Relaxed structures: ZrPtS2Te2

In ZrPtS2Te2, one Te atom in 8 (next to 2 Pt and 1 Zr) was replaced by Se or Br. All runs used one cell of 24 atoms, in which the atoms and the lattice relaxed.

Se substituting for Te (next to 2 Pt and 1 Zr) in ZrPtS2Te2 (Pm), 1 in 8, relaxed in rev-vdW-DF2 (VASP):
24
Lattice="-6.107 0 6.114 6.1618 0 6.1815 0.0274 7.5043 6.1477" pbc="T T T"
Se 1.545 0 2.094
Pt 0 1.854 2.906
S -1.249 0 3.969
Te 1.624 1.855 5.087
Zr -0.306 0 6.398
Zr 5.858 0 6.432
Zr -0.262 3.746 6.399
S -1.757 5.618 7.137
S -1.744 1.885 7.188
S 4.378 1.886 7.171
Te 1.782 0 8.289
Te -4.33 3.725 8.264
Te 1.805 3.779 8.298
Pt 0.043 1.889 9.071
Pt 0.028 5.651 9.053
S -1.186 0 10.1
S 4.978 3.71 10.13
S -1.156 3.794 10.096
Te -4.46 5.626 11.229
Te 1.651 5.649 11.235
Te 1.675 1.878 11.263
Zr -0.234 3.758 12.547
S -1.716 5.619 13.335
Pt 0.071 5.615 15.218

Br substituting for Te (next to 2 Pt and 1 Zr) in ZrPtS2Te2 (Pm), 1 in 8, relaxed in rev-vdW-DF2 (VASP):
24
Lattice="-6.0195 0 6.1225 6.1584 0 6.2745 0.0695 7.5482 6.1985" pbc="T T T"
Br 1.407 0 1.938
Pt 0.021 1.942 3.034
S -1.214 0 4.039
Te 1.627 1.869 5.187
Zr -0.315 0 6.452
Zr -0.188 3.798 6.526
S -1.504 5.777 7.216
S 4.585 1.771 7.292
S -1.688 1.953 7.279
Te 1.773 0 8.356
Te -4.206 3.79 8.366
Te 1.883 3.758 8.442
Pt 0.071 1.908 9.217
Pt 0.09 5.607 9.233
S -1.466 0 9.972
S 5.02 3.736 10.343
S -1.069 3.812 10.267
Te 1.854 1.942 11.338
Te -4.235 5.606 11.262
Te 1.696 5.679 11.385
Zr -0.187 0 11.987
Zr -0.118 3.75 12.725
S -1.618 5.595 13.478
Pt 0.14 5.64 15.415
